Relaxed structures: CaAg

In CaAg, every Ag atom was replaced by Si or Sn. Each began in the structure of CaAg, and the atoms and the lattice relaxed within its symmetry.

CaAg (Cmcm), relaxed in PBE+D3(BJ) (CP2K):
{"group": "Cmcm", "cell": {"a": 3.926, "b": 11.287, "c": 4.647}, "sites": [["Ag", "4c", 0, 0.4237, 0.25], ["Ca", "4c", 0, 0.143, 0.25]]}

CaSi (Cmcm), relaxed in r2SCAN (VASP):
{"group": "Cmcm", "cell": {"a": 4.546, "b": 10.716, "c": 3.903}, "sites": [["Ca", "4c", 0, 0.1386, 0.75], ["Si", "4c", 0, 0.4315, 0.75]]}

CaSn (Cmcm), relaxed in r2SCAN (VASP):
{"group": "Cmcm", "cell": {"a": 4.823, "b": 11.53, "c": 4.376}, "sites": [["Ca", "4c", 0, 0.1336, 0.75], ["Sn", "4c", 0, 0.4156, 0.75]]}

CaSn (Cmcm), relaxed in PBE+D3(BJ) (CP2K):
{"group": "Cmcm", "cell": {"a": 4.748, "b": 11.512, "c": 4.345}, "sites": [["Ca", "4c", 0, 0.1349, 0.75], ["Sn", "4c", 0, 0.4132, 0.75]]}

CaSn (Cmcm), held on the lattice of CaAg, relaxed in r2SCAN (VASP):
{"group": "Cmcm", "cell": {"a": 4.086, "b": 11.323, "c": 4.645}, "sites": [["Ca", "4c", 0, 0.1417, 0.25], ["Sn", "4c", 0, 0.4192, 0.25]]}

CaSn (Cmcm), held on the lattice of CaAg, relaxed in PBE+D3(BJ) (CP2K):
{"group": "Cmcm", "cell": {"a": 3.927, "b": 11.287, "c": 4.647}, "sites": [["Ca", "4c", 0, 0.1444, 0.25], ["Sn", "4c", 0, 0.4157, 0.25]]}
